Relaxed structures: TiAgGa

Biaxial strain was applied to TiAgGa in the (0001) plane. Positive strain is tensile. The atoms and the rest of the lattice relaxed, so that the only stress is the imposed one.

TiAgGa (P63/mmc), +0.5% biaxial strain in the (0001) plane, relaxed in r2SCAN (VASP):
{"group": "P6_3/mmc", "cell": {"a": 4.446, "c": 5.753}, "sites": [["Ag", "2c", "1/3", "2/3", 0.25], ["Ga", "2d", "1/3", "2/3", 0.75], ["Ti", "2a", 0, 0, 0]]}

TiAgGa (P63/mmc), +0.5% biaxial strain in the (0001) plane, relaxed in PBEsol (GPAW):
{"group": "P6_3/mmc", "cell": {"a": 4.423, "c": 5.68}, "sites": [["Ag", "2c", "1/3", "2/3", 0.25], ["Ga", "2d", "1/3", "2/3", 0.75], ["Ti", "2a", 0, 0, 0]]}

TiAgGa (P63/mmc), +1% biaxial strain in the (0001) plane, relaxed in r2SCAN (VASP):
{"group": "P6_3/mmc", "cell": {"a": 4.468, "c": 5.732}, "sites": [["Ag", "2c", "1/3", "2/3", 0.25], ["Ga", "2d", "1/3", "2/3", 0.75], ["Ti", "2a", 0, 0, 0]]}

TiAgGa (P63/mmc), +1% biaxial strain in the (0001) plane, relaxed in PBEsol (GPAW):
{"group": "P6_3/mmc", "cell": {"a": 4.445, "c": 5.657}, "sites": [["Ag", "2c", "1/3", "2/3", 0.25], ["Ga", "2d", "1/3", "2/3", 0.75], ["Ti", "2a", 0, 0, 0]]}

TiAgGa (P63/mmc), +1.5% biaxial strain in the (0001) plane, relaxed in r2SCAN (VASP):
{"group": "P6_3/mmc", "cell": {"a": 4.491, "c": 5.711}, "sites": [["Ag", "2c", "1/3", "2/3", 0.25], ["Ga", "2d", "1/3", "2/3", 0.75], ["Ti", "2a", 0, 0, 0]]}

TiAgGa (P63/mmc), +1.5% biaxial strain in the (0001) plane, relaxed in PBEsol (GPAW):
{"group": "P6_3/mmc", "cell": {"a": 4.467, "c": 5.634}, "sites": [["Ag", "2c", "1/3", "2/3", 0.25], ["Ga", "2d", "1/3", "2/3", 0.75], ["Ti", "2a", 0, 0, 0]]}

TiAgGa (P63/mmc), +1.5% biaxial strain in the (0001) plane, other dimensions held, relaxed in r2SCAN (VASP):
{"group": "P6_3/mmc", "cell": {"a": 4.491, "c": 5.775}, "sites": [["Ag", "2c", "1/3", "2/3", 0.25], ["Ga", "2d", "1/3", "2/3", 0.75], ["Ti", "2a", 0, 0, 0]]}

TiAgGa (P63/mmc), +1.5% biaxial strain in the (0001) plane, other dimensions held, relaxed in PBEsol (GPAW):
{"group": "P6_3/mmc", "cell": {"a": 4.467, "c": 5.703}, "sites": [["Ag", "2c", "1/3", "2/3", 0.25], ["Ga", "2d", "1/3", "2/3", 0.75], ["Ti", "2a", 0, 0, 0]]}
